Relaxed structures: TiSn2Pt2Se10

In TiSn2Pt2Se10, every Se atom was replaced by S or Te. Each began in the structure of TiSn2Pt2Se10, and the atoms and the lattice relaxed within its symmetry.

TiSn2Pt2S10 (P3m1), relaxed in rev-vdW-DF2 (VASP):
{"group": "P3m1", "cell": {"a": 3.591, "c": 27.301}, "sites": [["Pt", "1a", 0, 0, 0.616], ["Pt", "1a", 0, 0, 0.7926], ["S", "1b", "1/3", "2/3", 0.0332], ["S", "1b", "1/3", "2/3", 0.2494], ["S", "1b", "1/3", "2/3", 0.4691], ["S", "1b", "1/3", "2/3", 0.6603], ["S", "1b", "1/3", "2/3", 0.8375], ["S", "1c", "2/3", "1/3", 0.1383], ["S", "1c", "2/3", "1/3", 0.3579], ["S", "1c", "2/3", "1/3", 0.5711], ["S", "1c", "2/3", "1/3", 0.7483], ["S", "1c", "2/3", "1/3", 0.9348], ["Sn", "1a", 0, 0, 0.1938], ["Sn", "1a", 0, 0, 0.4134], ["Ti", "1a", 0, 0, 0.9842]]}

TiSn2Pt2Te10 (P3m1), relaxed in rev-vdW-DF2 (VASP):
{"group": "P3m1", "cell": {"a": 4.054, "c": 29.528}, "sites": [["Pt", "1a", 0, 0, 0.6118], ["Pt", "1a", 0, 0, 0.7902], ["Sn", "1a", 0, 0, 0.1988], ["Sn", "1a", 0, 0, 0.4157], ["Te", "1b", "1/3", "2/3", 0.036], ["Te", "1b", "1/3", "2/3", 0.2626], ["Te", "1b", "1/3", "2/3", 0.4808], ["Te", "1b", "1/3", "2/3", 0.6575], ["Te", "1b", "1/3", "2/3", 0.8368], ["Te", "1c", "2/3", "1/3", 0.1371], ["Te", "1c", "2/3", "1/3", 0.3531], ["Te", "1c", "2/3", "1/3", 0.5641], ["Te", "1c", "2/3", "1/3", 0.7439], ["Te", "1c", "2/3", "1/3", 0.9285], ["Ti", "1a", 0, 0, 0.9831]]}

TiSn2Pt2S10 (P3m1), held on the lattice of TiSn2Pt2Se10, relaxed in r2SCAN+rVV10 (VASP):
{"group": "P3m1", "cell": {"a": 3.742, "c": 29.053}, "sites": [["Pt", "1a", 0, 0, 0.6202], ["Pt", "1a", 0, 0, 0.7886], ["S", "1b", "1/3", "2/3", 0.0195], ["S", "1b", "1/3", "2/3", 0.2398], ["S", "1b", "1/3", "2/3", 0.475], ["S", "1b", "1/3", "2/3", 0.6591], ["S", "1b", "1/3", "2/3", 0.8278], ["S", "1c", "2/3", "1/3", 0.1404], ["S", "1c", "2/3", "1/3", 0.3756], ["S", "1c", "2/3", "1/3", 0.581], ["S", "1c", "2/3", "1/3", 0.7497], ["S", "1c", "2/3", "1/3", 0.932], ["Sn", "1a", 0, 0, 0.1901], ["Sn", "1a", 0, 0, 0.4253], ["Ti", "1a", 0, 0, 0.9758]]}

TiSn2Pt2S10 (P3m1), held on the lattice of TiSn2Pt2Se10, relaxed in rev-vdW-DF2 (VASP):
{"group": "P3m1", "cell": {"a": 3.772, "c": 28.153}, "sites": [["Pt", "1a", 0, 0, 0.6214], ["Pt", "1a", 0, 0, 0.7882], ["S", "1b", "1/3", "2/3", 0.0198], ["S", "1b", "1/3", "2/3", 0.242], ["S", "1b", "1/3", "2/3", 0.4774], ["S", "1b", "1/3", "2/3", 0.6615], ["S", "1b", "1/3", "2/3", 0.8286], ["S", "1c", "2/3", "1/3", 0.138], ["S", "1c", "2/3", "1/3", 0.3734], ["S", "1c", "2/3", "1/3", 0.5811], ["S", "1c", "2/3", "1/3", 0.7481], ["S", "1c", "2/3", "1/3", 0.9301], ["Sn", "1a", 0, 0, 0.19], ["Sn", "1a", 0, 0, 0.4253], ["Ti", "1a", 0, 0, 0.9753]]}
